Relaxed structures from a DFT study of 3C-SiC (F-43m) with Bi on 1.56% of the C sites (7.6×10²⁰ cm⁻³); periodic array of neutral dopants, at the undoped r2SCAN lattice

They can include metastable forms, forms that only their symmetry keeps from distorting, and reference structures, such as a clean host or a free molecule. Many lattices were held, and may come from another functional.

A doped cell (1 Bi, 63 C and 64 Si atoms), relaxed in r2SCAN on the undoped crystal's lattice:
128
Lattice="0 8.7134 8.7134 8.7134 0 8.7134 8.7134 8.7134 0" pbc="T T T"
Si 4.354 4.359 0.003
C 3.271 3.271 1.092
C 5.442 5.443 1.092
C 1.093 1.158 1.158
C 7.555 7.62 1.158
Si 4.357 2.179 2.179
Si 2.182 4.359 2.176
Si 6.535 4.356 2.179
Si 4.354 6.532 2.176
Si 8.709 6.531 2.197
Si 10.896 8.717 2.197
C 3.271 1.092 3.271
C 1.098 3.268 3.268
C 5.446 3.268 3.268
C 3.271 5.443 3.264
C 7.621 5.443 3.271
C 5.446 7.615 3.268
C 9.803 7.624 3.27
C 7.621 9.806 3.274
Si 4.354 0.003 4.359
Si 2.182 2.176 4.359
Si 6.535 2.179 4.356
Si 4.357 4.356 4.356
Si 8.71 4.359 4.359
Si 6.537 6.532 4.359
Si 10.894 6.532 4.362
Si 8.711 8.716 4.362
Si 6.535 10.891 4.357
C 5.442 1.092 5.443
C 3.271 3.264 5.443
C 7.621 3.271 5.443
C 1.093 5.377 5.377
C 5.449 5.443 5.443
C 9.802 5.446 5.446
C 3.336 7.62 5.377
C 7.624 7.623 5.446
C 11.981 7.625 5.446
C 5.452 9.806 5.442
C 9.803 9.803 5.446
C 7.621 11.975 5.442
Si 4.354 2.176 6.532
Si 8.709 2.197 6.531
Si 6.537 4.359 6.532
Si 10.894 4.362 6.532
Si 4.375 6.531 6.531
Si 8.713 6.535 6.535
Si 13.065 6.532 6.532
Si 6.54 8.716 6.532
Si 10.892 8.714 6.535
Si 15.23 8.717 6.531
Si 8.711 10.887 6.532
Si 10.896 13.052 6.531
C 7.555 1.158 7.62
C 5.446 3.268 7.615
C 9.803 3.27 7.624
C 3.336 5.377 7.62
C 7.624 5.446 7.623
C 11.981 5.446 7.625
Bi 1.089 7.624 7.624
C 5.448 7.624 7.624
C 9.803 7.624 7.624
C 14.157 7.624 7.624
C 7.624 9.803 7.625
C 11.981 9.803 7.623
C 3.336 9.871 7.628
C 5.446 11.981 7.633
C 9.803 11.978 7.624
C 7.555 14.09 7.628
Si 10.896 2.197 8.717
Si 8.711 4.362 8.716
Si 6.54 6.532 8.716
Si 10.892 6.535 8.714
Si 15.23 6.531 8.717
Si 4.375 8.717 8.717
Si 8.713 8.714 8.714
Si 13.065 8.716 8.716
Si 6.537 10.889 8.717
Si 10.894 10.887 8.716
Si 15.211 10.929 8.716
Si 13.108 13.032 8.716
Si 8.709 13.052 8.717
Si 17.164 8.976 8.976
Si 11.154 14.986 8.976
C 7.621 3.274 9.806
C 5.452 5.442 9.806
C 9.803 5.446 9.803
C 7.624 7.625 9.803
C 11.981 7.623 9.803
C 5.449 9.806 9.806
C 9.802 9.803 9.803
C 14.153 9.806 9.806
C 7.621 11.977 9.806
C 11.985 11.975 9.806
C 3.336 7.628 9.871
C 9.798 14.09 9.871
Si 6.535 4.357 10.891
Si 8.711 6.532 10.887
Si 6.537 8.717 10.889
Si 10.894 8.716 10.887
Si 15.211 8.716 10.929
Si 8.71 10.889 10.889
Si 13.07 10.891 10.891
Si 17.424 10.929 10.929
Si 10.894 13.032 10.929
Si 13.108 15.246 10.929
C 7.621 5.442 11.975
C 5.446 7.633 11.981
C 9.803 7.624 11.978
C 7.621 9.806 11.977
C 11.985 9.806 11.975
C 9.794 11.981 11.981
C 14.159 11.981 11.981
C 11.985 14.156 11.987
Si 13.108 8.716 13.032
Si 10.894 10.929 13.032
Si 17.424 13.032 13.032
Si 15.211 15.246 13.032
Si 10.896 6.531 13.052
Si 8.709 8.717 13.052
Si 13.07 13.07 13.07
C 7.555 7.628 14.09
C 9.798 9.871 14.09
C 11.985 11.987 14.156
C 14.153 14.156 14.156
Si 11.154 8.976 14.986
Si 17.164 14.986 14.986
Si 13.108 10.929 15.246
Si 15.211 13.032 15.246
